Computed properties of Sr2VPtO6 (Fm-3m)

This crystal was modelled from Sr2TiPtO6 (Fm-3m) by replacing Ti by V.

How was it computed?
The geometry is from r2SCAN (VASP, 520 eV cutoff) under symmetry constraints. Values from PBEsol (GPAW) and the machine-learned potential PET-OMAD-S follow a separate relaxation.

Computing times, on virtual CPUs of a shared Intel Xeon server
Method | k-points | One run
r2SCAN (VASP) | 7×7×7 | not given
PBEsol (GPAW) | 7×7×7 | 3 min on 2 CPUs
rSCAN (GPAW) | 7×7×7 | 7.4 min on 8 CPUs
HSE06 (VASP) | 6×6×6 | not given
PET-OMAD-S | n/a | under 1 s on 1 CPU
One run is the wall time to compute the 10-atom cell from scratch, at fixed geometry with those k-points, plus any analysis of its bands, orbitals and charges, which differs between methods. HSE06 (VASP) takes its exact exchange from every second k-point along each axis.

A machine-learned potential finds that this structure, once disturbed, distorts and gains at least 26 meV per atom. Optical values are for the mean permittivity over polarisations, from direct transitions, broadened by 0.1 eV or more, and lack excitons, local fields and phonons. They have a k-mesh of their own (12×12×12), which can leave them a few per cent off. Free electrons have Gaussian fillings of 0.2 eV here, and an assumed damping of 0.1 eV. In tests on known metals, the reflectance of orange or red light was typically 5 points off, but up to 30 in coloured ones such as copper and gold. In tests on known crystals, the index and extinction at 193 nm were typically 0.1 off, and at times 0.6.

What does the calculation predict?
Property | r2SCAN | PBEsol | PET-OMAD-S
Formation energy (eV/atom) | −2.350 | −2.143 | n/a
Volume per atom (Å³) | 12.14 | 11.97 | 11.84
Reflectance at 589 nm (%) | 36.3 | 38.2 | n/a
Refractive index at 589 nm | 3.15 | 1.88 | n/a
Extinction coefficient at 193 nm | 0.98 | 1.04 | n/a
Bulk modulus (GPa) | n/a | n/a | 171

It has no band gap in r2SCAN, and the states at the Fermi level are mainly V d. It has none in HSE06 either.

What is known of its stability?
At 0 K, PET-OMAD-S finds it unstable, with imaginary vibration at the zone centre (down to 155i cm⁻¹).

Where are the atoms?
{"space_group": "Fm-3m (No. 225)", "abc_angstrom": [7.861, 7.861, 7.861], "angles": [90, 90, 90], "sites": [["O", "24e", 0, 0, 0.2603], ["V", "4b", 0, 0, 0.5], ["Sr", "8c", 0.25, 0.25, 0.25], ["Pt", "4a", 0, 0, 0]]}